Tetragonal La2Pd4Sn3Si from first principles

La2Pd4Sn3Si was built from La2Pd4Ga3Si (P-4m2) by replacing Ga by Sn.

We optimised the atoms and lattice with plane-wave r2SCAN in our DFT code, keeping the symmetry. For comparison we relaxed it with the hybrid HSE06 (our DFT code), PBEsol (our DFT code) and the machine-learned potential SevenNet-0.

Computing times, on virtual CPUs of a shared Intel Xeon server
Method | k-points | One run
r2SCAN (our DFT code) | 7×7×3 | 2.1 min on 1 CPU
PBEsol (our DFT code) | 7×7×3 | 63 s on 1 CPU
MS-PBEl (VASP) | 7×7×3 | not given
r2SCAN+SOC (our DFT code) | 7×7×3 | 3.9 min on 2 CPUs
HSE06 (our DFT code) | 7×7×3 | 2.2 min on 6 CPUs
HISS (our DFT code) | 7×7×3 | 5.1 min on 6 CPUs
SevenNet-0 | n/a | under 1 s on 1 CPU
One run is the wall time to compute the 10-atom cell from scratch, at fixed geometry with those k-points, plus any analysis of its bands, orbitals and charges, which differs between methods.

r2SCAN: This metal's shear constants change too much with the k-mesh or smearing to give. HSE06 tends to make a metal's bands too wide and its moments too large, so a GGA is often nearer to measurement. The density of states is a broadened average over interpolated bands, and can be 20% or more from the value at the Fermi level itself.

The crystal is tetragonal (P-4m2). Its primitive cell in extended XYZ format, in Å:
10
Lattice="4.5423 0 0 0 4.5423 0 0 0 10.5304" pbc="T T T"
Si 0 0 5.265
Sn 2.271 2.271 5.265
Sn 0 2.271 9.144
Sn 2.271 0 1.387
Pd 0 0 0
Pd 2.271 2.271 0
Pd 0 2.271 6.494
Pd 2.271 0 4.036
La 0 2.271 2.708
La 2.271 0 7.822

At 0 K, PBEsol finds no imaginary vibration at the zone centre, though SevenNet-0 finds a vibration that is very soft or unstable.

Property | r2SCAN | HSE06 | PBEsol | SevenNet-0
Formation energy (eV/atom) | −0.843 | −0.955 | −0.838 | −0.818
Volume per atom (Å³) | 21.73 | 21.60 | 21.15 | 22.12
Bulk modulus (GPa) | 104 | 104 | 109 | n/a
Density of states at E_F (states/eV per atom) | 0.50 | 0.42 | 0.55 | n/a
Highest phonon at Γ (cm⁻¹) | n/a | 240 | 249 | 201

It has no band gap in r2SCAN. It has none in HSE06 or HISS either.